Relaxed structures from a DFT study of Al on Ge's site in GeO2 (P42/mnm)

They can include metastable forms and reference structures, such as a clean host or a free molecule. Learned potentials proposed many of the starting structures, and made any amorphous part.

A periodic cell (32 Ge and 64 O atoms), relaxed in r2SCAN:
96
Lattice="0 8.8233 -5.7402 8.8233 0 -5.7402 -8.8233 0 -5.7402" pbc="T T T"
O 0.859 7.964 -15.785
O -1.347 7.476 -14.351
O 0.859 3.553 -12.915
O -0.859 5.271 -12.915
Ge -2.206 6.618 -12.915
Ge 2.206 6.617 -12.916
O -3.553 7.965 -12.915
O 0.859 7.964 -12.915
O 5.271 7.964 -12.915
O -1.347 3.065 -11.48
Ge 0 4.412 -11.48
O -3.065 5.758 -11.48
O 1.347 5.759 -11.48
O -5.759 7.476 -11.48
O -1.347 7.477 -11.48
O 3.065 7.476 -11.48
O -0.859 0.859 -10.045
Ge -2.206 2.206 -10.045
Ge 2.206 2.206 -10.046
O -3.553 3.553 -10.045
O 0.859 3.553 -10.045
O 5.271 3.553 -10.045
O -5.271 5.271 -10.045
O -0.859 5.271 -10.045
O 3.553 5.271 -10.045
Ge -6.617 6.618 -10.045
Ge -2.206 6.617 -10.046
Ge 2.206 6.618 -10.045
Ge 6.618 6.617 -10.046
O -3.553 7.964 -10.045
O 0.859 7.964 -10.045
O 5.271 7.964 -10.045
Ge 0 0 -8.61
O -3.065 1.347 -8.61
O 1.347 1.347 -8.61
O -5.759 3.065 -8.61
O -1.347 3.065 -8.61
O 3.065 3.065 -8.61
Ge -4.412 4.412 -8.61
Ge 0 4.412 -8.61
Ge 4.412 4.412 -8.61
O -7.477 5.758 -8.61
O -3.065 5.759 -8.61
O 1.347 5.758 -8.61
O 5.759 5.759 -8.61
O -5.758 7.477 -8.61
O -1.347 7.476 -8.61
O 3.065 7.477 -8.61
O -5.271 0.859 -7.175
O -0.859 0.859 -7.175
O 3.553 0.859 -7.175
Ge -6.618 2.206 -7.174
Ge -2.206 2.206 -7.175
Ge 2.206 2.206 -7.175
Ge 6.618 2.206 -7.176
O -3.553 3.553 -7.175
O 0.859 3.553 -7.175
O 5.271 3.553 -7.175
O -5.271 5.271 -7.175
O -0.859 5.271 -7.175
O 3.553 5.271 -7.175
Ge -2.206 6.617 -7.175
Ge 2.206 6.617 -7.176
O 0.859 7.964 -7.175
Ge -4.412 0 -5.74
Ge 0 0 -5.74
Ge 4.412 0 -5.74
O -7.477 1.347 -5.74
O -3.065 1.347 -5.74
O 1.347 1.347 -5.74
O 5.759 1.347 -5.74
O -5.758 3.065 -5.74
O -1.347 3.065 -5.74
O 3.065 3.065 -5.74
Ge -4.412 4.412 -5.74
Ge 0 4.412 -5.74
Ge 4.412 4.412 -5.74
O -3.065 5.758 -5.74
O 1.347 5.759 -5.74
O -1.347 7.477 -5.74
O -5.271 0.859 -4.305
O -0.859 0.859 -4.305
O 3.553 0.859 -4.305
Ge -2.206 2.206 -4.304
Ge 2.206 2.206 -4.306
O 0.859 3.553 -4.305
O -0.859 5.271 -4.305
Ge -4.412 0 -2.87
Ge 0 0 -2.87
Ge 4.412 0 -2.87
O -3.065 1.347 -2.87
O 1.347 1.347 -2.87
O -1.347 3.065 -2.87
Ge 0 4.412 -2.87
O -0.859 0.859 -1.435
Ge 0 0 0

A periodic cell (1 Al, 31 Ge and 64 O atoms, charge -1), relaxed in r2SCAN:
96
Lattice="0 8.8233 -5.7402 8.8233 0 -5.7402 -8.8233 0 -5.7402" pbc="T T T"
O 0.855 7.966 -15.8
O -1.35 7.476 -14.351
O 0.856 3.558 -12.917
O -0.859 5.274 -12.917
Ge -2.208 6.617 -12.921
Ge 2.202 6.621 -12.918
O -3.552 7.965 -12.917
O 0.855 7.968 -12.922
O 5.266 7.968 -12.917
O -1.357 3.077 -11.482
Ge -0.005 4.409 -11.482
O -3.064 5.76 -11.481
O 1.344 5.76 -11.481
O -5.749 7.469 -11.482
O -1.35 7.476 -11.482
O 3.063 7.479 -11.482
O 7.477 7.481 -11.481
Ge -4.416 8.82 -11.482
O -0.857 0.859 -10.06
Ge 2.192 2.193 -10.064
Ge 6.631 6.632 -10.064
Ge -2.18 2.18 -10.046
O -3.549 3.549 -10.046
O 0.855 3.556 -10.046
O 5.271 3.552 -10.046
O -5.275 5.277 -10.046
O -0.859 5.274 -10.047
O 3.551 5.273 -10.046
Ge -6.645 6.646 -10.046
Ge -2.208 6.617 -10.042
Ge 2.202 6.622 -10.045
O -3.552 7.965 -10.047
O 0.855 7.968 -10.041
O 5.266 7.968 -10.046
Ge -0.001 0.001 -8.647
O -3.071 1.35 -8.608
O 1.349 1.349 -8.611
O 5.751 1.35 -8.615
O -5.762 3.063 -8.602
O -1.351 3.074 -8.608
O 3.061 3.063 -8.621
O 7.473 3.073 -8.615
Ge -4.412 4.413 -8.616
Ge -0.001 4.412 -8.612
Ge 4.411 4.413 -8.607
O -7.474 5.752 -8.608
O -3.062 5.762 -8.602
O 1.35 5.751 -8.615
O 5.761 5.762 -8.621
O -5.753 7.475 -8.608
O -1.35 7.476 -8.613
O 3.071 7.476 -8.616
O -5.267 0.858 -7.177
O -0.856 0.858 -7.182
O 3.55 0.861 -7.177
Ge -6.632 2.193 -7.16
Ge -2.203 2.203 -7.178
Ge 2.206 2.208 -7.182
Ge 6.643 2.18 -7.178
O 5.275 3.549 -7.177
O -3.553 3.552 -7.177
O 0.858 3.55 -7.177
O -5.273 5.273 -7.177
O -0.856 5.269 -7.177
O 3.549 5.278 -7.178
Ge -2.192 6.633 -7.16
Ge 2.178 6.646 -7.178
O 0.856 7.966 -7.164
Ge -0.001 0.001 -5.741
Ge 4.415 0.005 -5.742
O -7.479 1.345 -5.742
O -3.064 1.346 -5.741
O 1.349 1.349 -5.742
O 5.747 1.358 -5.742
O -5.753 3.072 -5.742
O -1.346 3.065 -5.742
O 3.063 3.066 -5.742
Ge -4.412 4.413 -5.742
Ge 0.004 4.416 -5.742
Ge 4.411 4.413 -5.742
O 1.358 5.746 -5.743
O -3.071 5.753 -5.742
O -5.267 0.858 -4.306
O -0.857 0.858 -4.302
O 3.55 0.861 -4.306
Ge -2.203 2.204 -4.304
Ge 2.207 2.208 -4.302
O 0.858 3.551 -4.306
O -0.857 5.268 -4.307
Ge -4.413 0.001 -2.872
Ge 4.411 0.001 -2.872
O 1.349 1.35 -2.872
Ge -0.001 4.412 -2.872
Ge -0.002 0.002 -2.836
O -0.858 0.86 -1.424
Al 0.001 0.003 -0.002

A periodic cell (1 Al, 31 Ge and 64 O atoms, charge +1), relaxed in r2SCAN:
96
Lattice="0 8.8233 -5.7402 8.8233 0 -5.7402 -8.8233 0 -5.7402" pbc="T T T"
O 1.036 8.301 -15.923
O 1.313 5.841 -14.413
O -1.29 7.464 -14.39
O 0.877 3.513 -12.92
O -0.834 5.264 -12.929
Ge -2.182 6.629 -12.929
Ge 2.181 6.643 -12.933
O -3.531 7.99 -12.927
O 0.845 8.002 -12.948
O 5.276 7.958 -12.91
Al 8.577 8.779 -11.56
O 2.952 2.941 -11.472
O -1.346 3.069 -11.485
Ge 0 4.399 -11.482
Ge 4.399 4.429 -11.48
O 5.725 5.746 -11.492
O -3.042 5.767 -11.498
O 1.332 5.758 -11.501
O -5.71 7.465 -11.501
O -1.328 7.471 -11.489
O 3.058 7.468 -11.496
O 1.365 0.742 -10.995
O 0.847 3.482 -10.061
O 5.225 3.543 -10.055
O -3.523 3.571 -10.059
O 3.516 5.244 -10.06
O -5.227 5.254 -10.059
Ge -6.487 6.574 -10.075
Ge -2.185 6.617 -10.054
Ge 2.189 6.62 -10.058
Ge 6.591 6.606 -10.057
O -0.945 0.832 -10.049
Ge -2.219 2.199 -10.046
O -0.846 5.256 -10.046
O -3.538 7.955 -10.045
O 0.864 7.975 -10.048
O 5.266 7.967 -10.048
Ge 2.222 2.163 -9.945
O -5.71 3.094 -8.691
Ge -0.082 0.11 -8.588
O -3.112 1.374 -8.598
O -1.357 3.06 -8.598
O 3.064 3.071 -8.582
O 7.467 3.091 -8.626
Ge -4.364 4.427 -8.621
Ge 0.002 4.395 -8.609
Ge 4.399 4.428 -8.608
O 1.343 5.745 -8.627
O -3.058 5.757 -8.613
O 5.754 5.775 -8.612
O -5.739 7.471 -8.624
O -1.357 7.478 -8.613
O 3.062 7.469 -8.621
Ge 4.402 8.816 -8.617
O 1.31 1.385 -8.529
Ge -6.507 2.289 -7.31
O -5.316 0.849 -7.16
O 3.548 0.852 -7.177
Ge -2.231 2.219 -7.166
Ge 6.628 2.214 -7.184
O -3.604 3.535 -7.16
O 0.873 3.58 -7.156
O 5.279 3.563 -7.195
O -5.322 5.227 -7.191
O -0.861 5.267 -7.182
O 3.536 5.276 -7.174
Ge -2.206 6.602 -7.179
Ge 2.156 6.658 -7.19
O 0.813 7.967 -7.177
O -0.908 0.87 -7.14
Ge 2.218 2.222 -7.142
O 5.745 1.358 -5.753
Ge 4.444 4.415 -5.767
Ge -4.389 0.002 -5.73
Ge -0.001 0.003 -5.733
Ge 4.408 0.003 -5.744
O -3.079 1.358 -5.734
O 1.337 1.356 -5.739
O -1.362 3.078 -5.74
O 3.086 3.068 -5.738
Ge -0.01 4.428 -5.741
O 1.326 5.824 -5.711
O -1.377 7.423 -5.736
O -5.22 0.869 -4.267
O -0.849 0.868 -4.301
O 3.539 0.851 -4.311
Ge -2.206 2.213 -4.305
Ge 2.205 2.203 -4.338
O 0.874 3.572 -4.311
O -0.882 5.262 -4.316
Ge -4.373 0.003 -2.857
Ge -0.001 0.001 -2.857
O -3.052 1.354 -2.869
O 1.37 1.365 -2.867
Ge -0.011 4.416 -2.892
O -0.843 0.915 -1.454

A periodic cell (1 Al, 31 Ge and 64 O atoms, atomic moments summing to 0.9 μB), relaxed in r2SCAN:
96
Lattice="0 8.8233 -5.7402 8.8233 0 -5.7402 -8.8233 0 -5.7402" pbc="T T T"
O 0.857 7.965 -15.799
O -1.349 7.476 -14.352
O 0.858 3.556 -12.914
O -0.858 5.274 -12.917
Ge -2.207 6.617 -12.919
Ge 2.202 6.621 -12.916
O -3.551 7.964 -12.916
O 0.857 7.967 -12.921
O 5.268 7.966 -12.914
O -1.354 3.076 -11.481
Ge -0.003 4.411 -11.48
O -3.063 5.759 -11.48
O 1.345 5.76 -11.48
O -5.748 7.47 -11.481
O -1.348 7.476 -11.481
O 3.064 7.479 -11.481
Ge -4.412 8.821 -11.48
O -0.855 0.858 -10.061
Ge 2.196 2.196 -10.061
Ge 6.629 6.629 -10.061
Ge -2.182 2.183 -10.044
O -3.548 3.548 -10.045
O 0.858 3.556 -10.046
O 5.272 3.551 -10.045
O -5.275 5.278 -10.045
O -0.859 5.274 -10.045
O 3.552 5.273 -10.045
Ge -6.643 6.644 -10.044
Ge -2.206 6.617 -10.041
Ge 2.203 6.621 -10.044
O -3.55 7.964 -10.045
O 0.858 7.966 -10.04
O 5.267 7.965 -10.046
Ge 0 0.001 -8.642
O -3.068 1.347 -8.608
O 1.349 1.348 -8.612
O 5.753 1.348 -8.613
O -5.762 3.064 -8.603
O -1.348 3.071 -8.608
O 3.062 3.063 -8.618
O 7.476 3.072 -8.613
Ge -4.412 4.413 -8.614
Ge 0 4.412 -8.611
Ge 4.412 4.412 -8.607
O -7.473 5.751 -8.607
O -3.062 5.761 -8.602
O 1.35 5.752 -8.613
O 5.762 5.761 -8.618
O -5.751 7.474 -8.607
O -1.348 7.476 -8.609
O 3.07 7.476 -8.613
O -5.265 0.859 -7.175
O -0.855 0.858 -7.179
O 3.552 0.86 -7.177
Ge -6.628 2.195 -7.16
Ge -2.202 2.203 -7.177
Ge 2.207 2.207 -7.179
Ge 6.64 2.183 -7.177
O 0.859 3.55 -7.176
O 5.276 3.548 -7.175
O -3.551 3.55 -7.176
O -5.272 5.272 -7.175
O -0.856 5.268 -7.175
O 3.549 5.277 -7.176
Ge -2.194 6.629 -7.16
Ge 2.182 6.642 -7.176
O 0.857 7.966 -7.163
Ge 0.001 -0.001 -5.739
Ge 4.412 0.004 -5.74
O -7.48 1.341 -5.74
O -3.062 1.345 -5.74
O 1.349 1.348 -5.741
O 5.749 1.354 -5.74
O -5.752 3.071 -5.741
O -1.345 3.064 -5.74
O 3.064 3.066 -5.74
Ge -4.41 4.412 -5.741
Ge 0.004 4.413 -5.74
Ge 4.411 4.413 -5.74
O 1.357 5.746 -5.74
O -3.07 5.752 -5.74
O -1.342 7.482 -5.74
O -5.267 0.858 -4.306
O -0.856 0.858 -4.3
O 3.552 0.861 -4.304
Ge -2.202 2.203 -4.303
Ge 2.207 2.206 -4.302
O 0.859 3.549 -4.304
O -0.856 5.269 -4.306
Ge -4.411 0 -2.871
Ge 4.412 0 -2.871
O 1.35 1.348 -2.868
Ge 0.001 4.412 -2.871
Ge 0 0 -2.84
O -0.857 0.859 -1.422
Al 0 0.004 -0.002

A periodic cell (1 Al, 77 Ge and 156 O atoms, charge -1), relaxed in r2SCAN:
234
Lattice="0 13.235 2.8701 -13.235 0 2.8701 8.8233 4.4117 11.4803" pbc="T T T"
Al 0.001 0.001 0
O -5.275 0.857 1.436
O -0.858 0.859 1.431
Ge -2.175 2.176 1.437
O -0.857 5.276 1.436
O -7.476 1.347 2.872
O -11.883 1.352 2.87
O -3.073 1.351 2.878
O 1.352 1.351 2.871
O -10.161 3.075 2.87
O -5.759 3.063 2.872
O -1.351 3.073 2.878
Ge -8.825 4.41 2.87
Ge -4.405 4.406 2.869
Ge -0.003 4.411 2.87
O -7.476 5.759 2.87
O -3.063 5.76 2.872
O 1.348 5.758 2.871
O -5.759 7.476 2.87
O -1.347 7.477 2.872
Ge -4.41 8.825 2.87
Ge 0.005 8.829 2.87
O -3.074 10.161 2.87
O -1.352 11.883 2.87
O -9.673 0.859 4.307
Ge -11.041 2.194 4.288
Ge -6.619 2.206 4.307
Ge -2.202 2.202 4.305
Ge 2.206 2.206 4.298
O -12.377 3.561 4.307
O -7.96 3.557 4.307
O -3.553 3.553 4.311
O 0.86 3.556 4.306
O -9.678 5.276 4.305
O -5.27 5.27 4.305
O -0.858 5.273 4.308
Ge -11.031 6.618 4.304
Ge -6.621 6.62 4.306
Ge -2.205 6.619 4.307
Ge 2.204 6.619 4.304
O -7.97 7.969 4.307
O -3.557 7.96 4.307
O 0.856 7.96 4.307
O -9.69 9.69 4.3
O -5.276 9.679 4.306
O -0.858 9.674 4.308
Ge -6.618 11.031 4.304
Ge -2.194 11.041 4.289
O -3.561 12.377 4.308
O 0.859 12.376 4.301
O -10.172 3.063 5.733
O -5.759 3.064 5.743
O -1.347 3.065 5.742
O 3.065 3.065 5.737
Ge -8.829 4.408 5.739
Ge -4.413 4.413 5.744
Ge 0 4.412 5.74
O -7.478 5.759 5.74
O -3.064 5.76 5.743
O 1.348 5.758 5.741
O -10.174 7.477 5.74
O -5.759 7.477 5.74
O -1.348 7.475 5.744
O 3.063 7.475 5.74
Ge -8.838 8.838 5.739
Ge -4.409 8.828 5.739
Ge 0.002 8.825 5.741
O -11.881 10.161 5.74
O -7.477 10.174 5.74
O -3.064 10.171 5.733
O 1.352 10.161 5.748
O -10.161 11.882 5.74
O -5.758 11.888 5.741
O -1.351 11.883 5.741
Ge -8.829 13.23 5.74
Ge -4.41 13.238 5.741
Ge 0 13.235 5.704
Ge -6.617 2.207 7.18
Ge -2.206 2.206 7.175
O -7.966 3.553 7.175
O -3.554 3.554 7.179
O 0.858 3.553 7.174
O 5.267 3.552 7.173
O -9.683 5.271 7.174
O -5.271 5.272 7.179
O -0.858 5.27 7.176
O 3.55 5.269 7.173
Ge -6.622 6.621 7.174
Ge -2.206 6.618 7.179
Ge 2.205 6.617 7.175
O -7.97 7.97 7.172
O -3.553 7.966 7.175
O 0.857 7.962 7.178
O -9.69 9.691 7.179
O -5.271 9.684 7.175
O -0.86 9.679 7.177
O 3.554 9.681 7.181
Ge -6.619 11.032 7.175
Ge -2.206 11.029 7.168
Ge 2.203 11.032 7.175
Ge -11.059 11.06 7.177
O -7.96 12.379 7.177
O -3.556 12.375 7.177
O 0.858 12.377 7.17
O -5.273 14.093 7.178
O -0.856 14.092 7.171
O -5.761 3.064 8.614
O -1.347 3.065 8.608
O 3.063 3.064 8.607
Ge -8.824 4.413 8.609
Ge -4.412 4.413 8.622
Ge 0 4.411 8.61
Ge 4.413 4.414 8.61
O -7.478 5.76 8.608
O -3.063 5.761 8.613
O 1.347 5.759 8.609
O 5.75 5.763 8.602
O -5.76 7.478 8.608
O -1.346 7.476 8.613
O 3.063 7.475 8.61
Ge -8.83 8.83 8.607
Ge -4.412 8.824 8.609
Ge 0.001 8.823 8.611
Ge 4.419 8.817 8.613
O -7.475 10.172 8.61
O -3.065 10.171 8.608
O 1.349 10.169 8.613
O -10.161 11.884 8.618
O -5.758 11.888 8.611
O -1.348 11.886 8.607
O 3.066 11.887 8.613
Ge -8.824 13.233 8.611
Ge -4.412 13.235 8.611
Ge 0.001 13.234 8.599
Ge 4.412 13.235 8.611
O -7.475 14.583 8.614
O -3.065 14.582 8.612
O 1.349 14.583 8.607
O 0.861 3.554 10.042
O -0.855 5.272 10.044
O 3.548 5.268 10.044
Ge -6.615 6.615 10.046
Ge 2.207 6.615 10.046
Ge 6.648 6.587 10.044
O -7.966 7.966 10.04
O -3.552 7.968 10.043
O 0.859 7.963 10.046
O 5.279 7.956 10.042
O -5.269 9.685 10.043
O -0.858 9.681 10.045
O 3.559 9.677 10.048
Ge -6.617 11.03 10.045
Ge -2.205 11.029 10.041
Ge 2.21 11.026 10.046
O -7.961 12.378 10.048
O -3.553 12.377 10.045
O 0.86 12.375 10.042
O 5.272 12.376 10.046
O -9.678 14.095 10.047
O -5.27 14.094 10.046
O -0.858 14.092 10.041
O 3.555 14.094 10.045
Ge 2.206 15.44 10.041
O -3.555 3.555 10.05
O -5.269 5.27 10.05
Ge -2.205 6.618 10.052
Ge -4.412 4.412 11.516
Ge -0.001 4.409 11.48
Ge 4.417 4.417 11.481
O -3.06 5.763 11.479
O 1.347 5.759 11.48
O 5.75 5.765 11.481
O -5.763 7.486 11.473
O -1.348 7.476 11.487
O 3.066 7.473 11.48
O 7.47 7.486 11.48
Ge -4.414 8.822 11.48
Ge -0.003 8.819 11.481
Ge 4.426 8.809 11.481
O -7.474 10.172 11.48
O -3.064 10.172 11.477
O 1.348 10.169 11.48
O 5.762 10.17 11.481
O -5.759 11.889 11.48
O -1.347 11.887 11.477
O 3.066 11.888 11.48
Ge -4.412 13.235 11.481
Ge 0.001 13.233 11.477
Ge 4.417 13.239 11.482
O -7.476 14.582 11.483
O -3.065 14.582 11.479
O 1.348 14.583 11.477
O 5.76 14.583 11.488
O -5.27 5.271 12.92
O -0.85 5.27 12.913
Ge -2.217 6.606 12.931
Ge 2.206 6.616 12.916
O -3.553 7.973 12.913
O 0.864 7.968 12.915
O 5.279 7.957 12.92
O -5.268 9.687 12.913
O -0.854 9.687 12.913
O 3.558 9.678 12.914
Ge -6.615 11.028 12.916
Ge -2.206 11.028 12.914
Ge 2.209 11.027 12.915
Ge 6.619 11.029 12.916
O -3.554 12.374 12.912
O 0.859 12.377 12.915
O 5.267 12.371 12.915
O -5.271 14.091 12.914
O -0.859 14.094 12.91
O 3.549 14.089 12.914
O 7.966 14.086 12.913
Ge -6.618 15.441 12.923
Ge -2.21 15.445 12.916
Ge 2.207 15.441 12.914
Ge 6.629 15.453 12.932
O 5.262 16.789 12.913
O -3.064 10.17 14.349
O -5.759 11.889 14.35
O -1.349 11.887 14.348
O -3.06 14.574 14.342
O 1.348 14.584 14.348
O -5.763 16.296 14.35
O -1.339 16.296 14.343
O 3.065 16.3 14.349
Ge -4.416 8.818 14.35
Ge -4.409 13.236 14.35
Ge -0.006 13.241 14.351
O -3.555 12.371 15.784
Ge -2.237 15.471 15.784
O -3.553 16.788 15.79
O 0.863 16.79 15.784

A periodic cell (78 Ge and 156 O atoms), relaxed in r2SCAN:
234
Lattice="0 13.235 2.8701 -13.235 0 2.8701 8.8233 4.4117 11.4803" pbc="T T T"
Ge 0 0 0
O -5.27 0.859 1.435
O -0.858 0.858 1.435
Ge -2.205 2.206 1.435
O -0.859 5.27 1.435
O -11.888 1.348 2.869
O -7.476 1.347 2.87
O -3.064 1.348 2.87
O 1.347 1.347 2.87
O -10.171 3.064 2.87
O -5.759 3.064 2.87
O -1.348 3.064 2.87
Ge -8.824 4.411 2.87
Ge -4.412 4.412 2.87
Ge -0.001 4.411 2.87
O -7.476 5.759 2.87
O -3.064 5.759 2.87
O 1.347 5.759 2.87
O -5.759 7.476 2.87
O -1.347 7.476 2.87
Ge -4.411 8.824 2.87
Ge 0 8.823 2.87
O -3.064 10.171 2.87
O -1.347 11.888 2.871
O -9.682 0.858 4.305
Ge -11.029 2.206 4.305
Ge -6.617 2.206 4.305
Ge -2.206 2.206 4.305
Ge 2.206 2.205 4.305
O -12.377 3.553 4.305
O -7.965 3.553 4.305
O -3.553 3.554 4.305
O 0.859 3.553 4.305
O -9.682 5.27 4.305
O -5.27 5.27 4.305
O -0.859 5.27 4.305
Ge -11.029 6.617 4.305
Ge -6.618 6.618 4.305
Ge -2.206 6.618 4.305
Ge 2.206 6.617 4.305
O -7.965 7.965 4.306
O -3.553 7.965 4.305
O 0.859 7.965 4.305
O -9.682 9.682 4.305
O -5.27 9.682 4.305
O -0.858 9.682 4.305
Ge -6.618 11.029 4.305
Ge -2.206 11.029 4.306
O -3.554 12.377 4.305
O 0.859 12.376 4.305
O -10.171 3.064 5.74
O -5.759 3.065 5.74
O -1.348 3.064 5.74
O 3.064 3.064 5.74
Ge -8.824 4.411 5.74
Ge -4.412 4.412 5.74
Ge 0 4.412 5.74
O -7.476 5.759 5.74
O -3.064 5.759 5.74
O 1.348 5.759 5.74
O -10.171 7.476 5.74
O -5.759 7.476 5.74
O -1.348 7.476 5.74
O 3.064 7.476 5.74
Ge -8.824 8.824 5.741
Ge -4.412 8.823 5.74
Ge 0 8.823 5.74
O -11.888 10.17 5.74
O -7.476 10.171 5.741
O -3.064 10.171 5.741
O 1.347 10.171 5.74
O -10.171 11.887 5.74
O -5.759 11.888 5.74
O -1.347 11.888 5.74
Ge -8.823 13.235 5.74
Ge -4.411 13.236 5.741
Ge 0 13.235 5.74
Ge -6.617 2.206 7.176
Ge -2.206 2.206 7.175
O -7.965 3.553 7.175
O -3.553 3.553 7.175
O 0.858 3.553 7.175
O 5.27 3.553 7.175
O -9.682 5.27 7.175
O -5.27 5.27 7.175
O -0.859 5.27 7.175
O 3.553 5.27 7.175
Ge -6.618 6.617 7.175
Ge -2.206 6.618 7.175
Ge 2.205 6.617 7.175
O -7.965 7.965 7.175
O -3.554 7.965 7.175
O 0.858 7.965 7.176
O -9.682 9.682 7.176
O -5.27 9.682 7.175
O -0.858 9.682 7.175
O 3.553 9.682 7.175
Ge -11.029 11.029 7.175
Ge -6.617 11.03 7.176
Ge -2.205 11.03 7.175
Ge 2.205 11.029 7.175
O -7.965 12.377 7.175
O -3.553 12.377 7.176
O 0.858 12.377 7.175
O -5.27 14.094 7.176
O -0.859 14.094 7.175
O -5.759 3.065 8.611
O -1.347 3.064 8.61
O 3.064 3.064 8.61
Ge -8.823 4.412 8.61
Ge -4.411 4.412 8.611
Ge 0 4.411 8.61
Ge 4.411 4.411 8.61
O -7.476 5.759 8.611
O -3.064 5.759 8.61
O 1.347 5.759 8.61
O 5.759 5.759 8.611
O -5.759 7.476 8.61
O -1.347 7.476 8.61
O 3.064 7.476 8.61
Ge -8.823 8.823 8.611
Ge -4.412 8.823 8.61
Ge 0 8.823 8.611
Ge 4.412 8.824 8.61
O -7.476 10.171 8.61
O -3.064 10.171 8.61
O 1.347 10.171 8.61
O -10.171 11.888 8.61
O -5.759 11.888 8.61
O -1.348 11.888 8.611
O 3.064 11.888 8.61
Ge -8.823 13.235 8.61
Ge -4.412 13.235 8.611
Ge -0.001 13.235 8.61
Ge 4.411 13.235 8.611
O -7.476 14.583 8.61
O -3.064 14.582 8.61
O 1.347 14.582 8.61
O -3.553 3.553 10.046
O 0.858 3.553 10.045
O -5.27 5.27 10.045
O -0.859 5.27 10.045
O 3.553 5.27 10.045
Ge -6.617 6.618 10.046
Ge -2.207 6.617 10.045
Ge 2.206 6.617 10.045
Ge 6.618 6.618 10.046
O -7.965 7.965 10.046
O -3.553 7.965 10.045
O 0.858 7.965 10.046
O 5.27 7.965 10.045
O -5.27 9.682 10.045
O -0.858 9.682 10.045
O 3.553 9.682 10.045
Ge -6.617 11.03 10.045
Ge -2.206 11.029 10.045
Ge 2.206 11.03 10.045
O -7.965 12.377 10.046
O -3.553 12.376 10.046
O 0.858 12.377 10.045
O 5.27 12.377 10.046
O -9.682 14.094 10.045
O -5.27 14.094 10.046
O -0.859 14.093 10.045
O 3.553 14.094 10.045
Ge 2.206 15.441 10.045
Ge -4.412 4.412 11.481
Ge 0 4.411 11.48
Ge 4.411 4.412 11.48
O -3.064 5.759 11.48
O 1.347 5.759 11.48
O 5.759 5.759 11.481
O -5.759 7.476 11.481
O -1.347 7.476 11.48
O 3.064 7.476 11.48
O 7.476 7.476 11.48
Ge -4.412 8.824 11.48
Ge 0 8.824 11.48
Ge 4.412 8.823 11.48
O -7.476 10.171 11.48
O -3.064 10.171 11.48
O 1.348 10.171 11.48
O 5.759 10.171 11.48
O -5.759 11.888 11.48
O -1.347 11.887 11.48
O 3.064 11.888 11.481
Ge -4.412 13.235 11.481
Ge 0 13.235 11.48
Ge 4.412 13.235 11.481
O -7.476 14.583 11.481
O -3.064 14.582 11.48
O 1.347 14.582 11.48
O 5.759 14.582 11.481
O -5.27 5.27 12.916
O -0.858 5.27 12.915
Ge -2.206 6.618 12.915
Ge 2.206 6.618 12.915
O -3.553 7.965 12.916
O 0.858 7.965 12.915
O 5.27 7.965 12.915
O -5.27 9.682 12.915
O -0.859 9.682 12.915
O 3.554 9.682 12.915
Ge -6.618 11.03 12.915
Ge -2.206 11.029 12.915
Ge 2.206 11.029 12.916
Ge 6.617 11.03 12.915
O -3.553 12.377 12.915
O 0.859 12.376 12.915
O 5.27 12.377 12.916
O -5.27 14.094 12.915
O -0.858 14.093 12.915
O 3.553 14.094 12.916
O 7.965 14.093 12.915
Ge -6.617 15.441 12.916
Ge -2.205 15.441 12.915
Ge 2.205 15.441 12.915
Ge 6.618 15.441 12.916
O 5.27 16.788 12.916
Ge -4.412 8.824 14.35
O -3.064 10.171 14.351
O -5.759 11.888 14.35
O -1.348 11.887 14.35
Ge -4.411 13.235 14.35
Ge 0 13.235 14.35
O -3.064 14.582 14.35
O 1.347 14.582 14.351
O -5.759 16.299 14.351
O -1.348 16.299 14.35
O 3.064 16.299 14.351
O -3.553 12.376 15.785
Ge -2.206 15.441 15.785
O -3.553 16.788 15.786
O 0.858 16.788 15.785
